Relaxed structures: RbLaMo2O8

One point defect at a time was put into RbLaMo2O8: O vacancy; Mo vacancy. The perfect cell has 24 atoms. Its lattice was held, and the atoms relaxed.

RbLaMo2O8 (P4/nnc), relaxed in HSE06:
{"group": "P4/nnc", "origin": 2, "cell": {"a": 6.436, "c": 9.693}, "sites": [["La", "2b", 0.25, 0.25, 0.75], ["Mo", "4d", 0.25, 0.75, 0], ["O", "16k", 0.0587, 0.6427, 0.3922], ["Rb", "2a", 0.25, 0.25, 0.25]]}

A neutral O vacancy in RbLaMo2O8 (P4/nnc), 24-atom cell, relaxed in HSE06:
23
Lattice="6.436 0 0 0 6.436 0 0 0 9.6929" pbc="T T T"
La 3.108 3.265 0.054
O 5.174 3.872 1.336
O 3.904 1.258 1.355
O 1.208 2.5 1.398
O 2.49 5.241 1.378
Mo 3.217 0.033 2.413
Mo 6.396 3.21 2.417
O 0.66 4.462 3.421
O 4.455 5.761 3.427
O 2.009 0.715 3.483
O 5.713 2 3.485
Rb 3.224 3.223 4.894
La 0.01 6.428 4.853
O 5.684 4.445 6.119
O 0.754 1.894 6.209
O 4.501 0.665 6.266
O 1.997 5.776 6.273
Mo 0.169 3.298 7.084
Mo 3.255 6.433 7.296
O 2.669 1.292 8.337
O 3.891 5.161 8.339
O 1.096 3.886 8.472
Rb 0.015 6.377 9.675

A neutral O vacancy in RbLaMo2O8 (P4/nnc), 24-atom cell, relaxed in PBEsol:
23
Lattice="6.3351 0 0 0 6.3351 0 0 0 9.6617" pbc="T T T"
La 3.1 3.208 0.028
Rb 0.011 6.293 0.002
O 3.904 1.239 1.329
O 5.103 3.863 1.327
O 1.214 2.423 1.379
O 2.416 5.148 1.353
Mo 3.175 0.028 2.401
Mo 6.313 3.158 2.416
O 0.714 4.39 3.449
O 4.4 5.616 3.432
O 1.975 0.743 3.485
O 5.591 1.951 3.489
La 0.008 6.322 4.839
Rb 3.147 3.17 4.857
O 5.515 4.364 6.1
O 4.429 0.725 6.231
O 0.793 1.882 6.182
O 1.947 5.623 6.236
Mo 0.114 3.233 7.084
Mo 3.196 6.333 7.266
O 2.554 1.268 8.325
O 3.885 5.076 8.321
O 1.061 3.867 8.441

A neutral O vacancy in RbLaMo2O8 (P4/nnc), 24-atom cell, relaxed in r2SCAN:
23
Lattice="6.3728 0 0 0 6.3728 0 0 0 9.6965" pbc="T T T"
La 3.118 3.227 0.027
O 3.928 1.236 1.339
O 5.146 3.887 1.332
O 1.212 2.437 1.387
O 2.435 5.188 1.361
Mo 3.195 0.027 2.41
Mo 6.352 3.179 2.423
O 4.414 5.649 3.443
O 1.997 0.746 3.491
O 5.625 1.975 3.495
O 0.718 4.407 3.455
Rb 3.164 3.189 4.867
La 0.006 6.361 4.858
O 5.559 4.385 6.127
O 0.78 1.887 6.221
O 4.435 0.731 6.256
O 1.974 5.654 6.258
Mo 0.111 3.251 7.122
Mo 3.211 6.369 7.293
O 3.912 5.122 8.347
O 2.561 1.256 8.357
O 1.078 3.892 8.468
Rb 0.019 6.343 9.688

A neutral Mo vacancy in RbLaMo2O8 (P4/nnc), 24-atom cell, spin-polarized, relaxed in HSE06:
{"group": "P-4", "cell": {"a": 6.436, "c": 9.693}, "sites": [["La", "2g", 0, 0.5, 0.7614], ["Mo", "1a", 0, 0, 0], ["Mo", "1b", 0, 0, 0.5], ["Mo", "1c", 0.5, 0.5, 0], ["O", "4h", 0.0615, 0.7849, 0.6023], ["O", "4h", 0.1118, 0.1862, 0.8905], ["O", "4h", 0.2992, 0.605, 0.8992], ["O", "4h", 0.4231, 0.4336, 0.6562], ["Rb", "2g", 0, 0.5, 0.2698]]}

A neutral Mo vacancy in RbLaMo2O8 (P4/nnc), 24-atom cell, spin-polarized, relaxed in PBEsol:
{"group": "P-4", "cell": {"a": 6.335, "c": 9.662}, "sites": [["La", "2g", 0, 0.5, 0.7595], ["Mo", "1a", 0, 0, 0], ["Mo", "1b", 0, 0, 0.5], ["Mo", "1c", 0.5, 0.5, 0], ["O", "4h", 0.0791, 0.7855, 0.604], ["O", "4h", 0.1205, 0.1863, 0.8883], ["O", "4h", 0.2995, 0.6148, 0.8969], ["O", "4h", 0.4187, 0.435, 0.6573], ["Rb", "2g", 0, 0.5, 0.2651]]}

A neutral Mo vacancy in RbLaMo2O8 (P4/nnc), 24-atom cell, spin-polarized, relaxed in r2SCAN:
{"group": "P-4", "cell": {"a": 6.373, "c": 9.696}, "sites": [["La", "2g", 0, 0.5, 0.7587], ["Mo", "1a", 0, 0, 0], ["Mo", "1b", 0, 0, 0.5], ["Mo", "1c", 0.5, 0.5, 0], ["O", "4h", 0.0799, 0.7875, 0.6036], ["O", "4h", 0.1197, 0.1849, 0.8887], ["O", "4h", 0.301, 0.6142, 0.8973], ["O", "4h", 0.4203, 0.4335, 0.6549], ["Rb", "2g", 0, 0.5, 0.2656]]}
